Relaxed structures: InGa3BAs5

Hydrostatic pressure was applied to InGa3BAs5. The atoms and the lattice relaxed at each pressure.

InGa3BAs5 (R3m), relaxed in mBEEF (VASP):
{"group": "R3m", "cell": {"a": 3.951, "c": 49.029}, "sites": [["As", "3a", 0, 0, 0.1549], ["As", "3a", 0, 0, 0.3444], ["As", "3a", 0, 0, 0.5555], ["As", "3a", 0, 0, 0.7542], ["As", "3a", 0, 0, 0.9434], ["B", "3a", 0, 0, 0.5974], ["Ga", "3a", 0, 0, 0.205], ["Ga", "3a", 0, 0, 0.804], ["Ga", "3a", 0, 0, 0.9933], ["In", "3a", 0, 0, 0.398]]}

InGa3BAs5 (R3m), at 2 GPa, relaxed in r2SCAN (VASP):
{"group": "R3m", "cell": {"a": 3.919, "c": 48.551}, "sites": [["As", "3a", 0, 0, 0.1546], ["As", "3a", 0, 0, 0.3445], ["As", "3a", 0, 0, 0.5552], ["As", "3a", 0, 0, 0.7544], ["As", "3a", 0, 0, 0.9437], ["B", "3a", 0, 0, 0.5976], ["Ga", "3a", 0, 0, 0.2045], ["Ga", "3a", 0, 0, 0.8039], ["Ga", "3a", 0, 0, 0.9937], ["In", "3a", 0, 0, 0.3979]]}

InGa3BAs5 (R3m), at 2 GPa, relaxed in PBEsol (VASP):
{"group": "R3m", "cell": {"a": 3.904, "c": 48.499}, "sites": [["As", "3a", 0, 0, 0.1547], ["As", "3a", 0, 0, 0.3444], ["As", "3a", 0, 0, 0.5554], ["As", "3a", 0, 0, 0.7544], ["As", "3a", 0, 0, 0.9435], ["B", "3a", 0, 0, 0.5978], ["Ga", "3a", 0, 0, 0.2046], ["Ga", "3a", 0, 0, 0.804], ["Ga", "3a", 0, 0, 0.9935], ["In", "3a", 0, 0, 0.3977]]}

InGa3BAs5 (R3m), at 2 GPa, relaxed in mBEEF (VASP):
{"group": "R3m", "cell": {"a": 3.916, "c": 48.649}, "sites": [["As", "3a", 0, 0, 0.0566], ["As", "3a", 0, 0, 0.2457], ["As", "3a", 0, 0, 0.4446], ["As", "3a", 0, 0, 0.6555], ["As", "3a", 0, 0, 0.8453], ["B", "3a", 0, 0, 0.4025], ["Ga", "3a", 0, 0, 0.0065], ["Ga", "3a", 0, 0, 0.196], ["Ga", "3a", 0, 0, 0.7953], ["In", "3a", 0, 0, 0.602]]}

InGa3BAs5 (R3m), at 4 GPa, relaxed in r2SCAN (VASP):
{"group": "R3m", "cell": {"a": 3.886, "c": 48.247}, "sites": [["As", "3a", 0, 0, 0.0564], ["As", "3a", 0, 0, 0.2455], ["As", "3a", 0, 0, 0.4447], ["As", "3a", 0, 0, 0.6556], ["As", "3a", 0, 0, 0.8453], ["B", "3a", 0, 0, 0.4022], ["Ga", "3a", 0, 0, 0.0064], ["Ga", "3a", 0, 0, 0.196], ["Ga", "3a", 0, 0, 0.7955], ["In", "3a", 0, 0, 0.6023]]}

InGa3BAs5 (R3m), at 4 GPa, relaxed in PBEsol (VASP):
{"group": "R3m", "cell": {"a": 3.87, "c": 48.191}, "sites": [["As", "3a", 0, 0, 0.0566], ["As", "3a", 0, 0, 0.2455], ["As", "3a", 0, 0, 0.4445], ["As", "3a", 0, 0, 0.6556], ["As", "3a", 0, 0, 0.8452], ["B", "3a", 0, 0, 0.402], ["Ga", "3a", 0, 0, 0.0066], ["Ga", "3a", 0, 0, 0.196], ["Ga", "3a", 0, 0, 0.7954], ["In", "3a", 0, 0, 0.6024]]}

InGa3BAs5 (R3m), at 4 GPa, relaxed in mBEEF (VASP):
{"group": "R3m", "cell": {"a": 3.886, "c": 48.22}, "sites": [["As", "3a", 0, 0, 0.1546], ["As", "3a", 0, 0, 0.3445], ["As", "3a", 0, 0, 0.5552], ["As", "3a", 0, 0, 0.7545], ["As", "3a", 0, 0, 0.9434], ["B", "3a", 0, 0, 0.5976], ["Ga", "3a", 0, 0, 0.2044], ["Ga", "3a", 0, 0, 0.8042], ["Ga", "3a", 0, 0, 0.9936], ["In", "3a", 0, 0, 0.398]]}

InGa3BAs5 (R3m), at 6 GPa, relaxed in r2SCAN (VASP):
{"group": "R3m", "cell": {"a": 3.856, "c": 47.975}, "sites": [["As", "3a", 0, 0, 0.1547], ["As", "3a", 0, 0, 0.3444], ["As", "3a", 0, 0, 0.5553], ["As", "3a", 0, 0, 0.7545], ["As", "3a", 0, 0, 0.9436], ["B", "3a", 0, 0, 0.5979], ["Ga", "3a", 0, 0, 0.2045], ["Ga", "3a", 0, 0, 0.804], ["Ga", "3a", 0, 0, 0.9935], ["In", "3a", 0, 0, 0.3976]]}

InGa3BAs5 (R3m), at 6 GPa, relaxed in PBEsol (VASP):
{"group": "R3m", "cell": {"a": 3.84, "c": 47.921}, "sites": [["As", "3a", 0, 0, 0.1548], ["As", "3a", 0, 0, 0.3443], ["As", "3a", 0, 0, 0.5555], ["As", "3a", 0, 0, 0.7546], ["As", "3a", 0, 0, 0.9434], ["B", "3a", 0, 0, 0.5981], ["Ga", "3a", 0, 0, 0.2045], ["Ga", "3a", 0, 0, 0.804], ["Ga", "3a", 0, 0, 0.9933], ["In", "3a", 0, 0, 0.3974]]}

InGa3BAs5 (R3m), at 6 GPa, relaxed in mBEEF (VASP):
{"group": "R3m", "cell": {"a": 3.857, "c": 47.928}, "sites": [["As", "3a", 0, 0, 0.1546], ["As", "3a", 0, 0, 0.3444], ["As", "3a", 0, 0, 0.5555], ["As", "3a", 0, 0, 0.7541], ["As", "3a", 0, 0, 0.9436], ["B", "3a", 0, 0, 0.5979], ["Ga", "3a", 0, 0, 0.2048], ["Ga", "3a", 0, 0, 0.8036], ["Ga", "3a", 0, 0, 0.9938], ["In", "3a", 0, 0, 0.3976]]}

InGa3BAs5 (R3m), at 8 GPa, relaxed in r2SCAN (VASP):
{"group": "R3m", "cell": {"a": 3.828, "c": 47.736}, "sites": [["As", "3a", 0, 0, 0.1548], ["As", "3a", 0, 0, 0.3443], ["As", "3a", 0, 0, 0.5554], ["As", "3a", 0, 0, 0.7546], ["As", "3a", 0, 0, 0.9435], ["B", "3a", 0, 0, 0.598], ["Ga", "3a", 0, 0, 0.2045], ["Ga", "3a", 0, 0, 0.804], ["Ga", "3a", 0, 0, 0.9934], ["In", "3a", 0, 0, 0.3975]]}

InGa3BAs5 (R3m), at 8 GPa, relaxed in PBEsol (VASP):
{"group": "R3m", "cell": {"a": 3.812, "c": 47.678}, "sites": [["As", "3a", 0, 0, 0.1549], ["As", "3a", 0, 0, 0.3443], ["As", "3a", 0, 0, 0.5556], ["As", "3a", 0, 0, 0.7547], ["As", "3a", 0, 0, 0.9434], ["B", "3a", 0, 0, 0.5982], ["Ga", "3a", 0, 0, 0.2045], ["Ga", "3a", 0, 0, 0.804], ["Ga", "3a", 0, 0, 0.9932], ["In", "3a", 0, 0, 0.3973]]}

InGa3BAs5 (R3m), at 8 GPa, relaxed in mBEEF (VASP):
{"group": "R3m", "cell": {"a": 3.83, "c": 47.662}, "sites": [["As", "3a", 0, 0, 0.1546], ["As", "3a", 0, 0, 0.3444], ["As", "3a", 0, 0, 0.5555], ["As", "3a", 0, 0, 0.7542], ["As", "3a", 0, 0, 0.9437], ["B", "3a", 0, 0, 0.598], ["Ga", "3a", 0, 0, 0.2048], ["Ga", "3a", 0, 0, 0.8036], ["Ga", "3a", 0, 0, 0.9938], ["In", "3a", 0, 0, 0.3975]]}
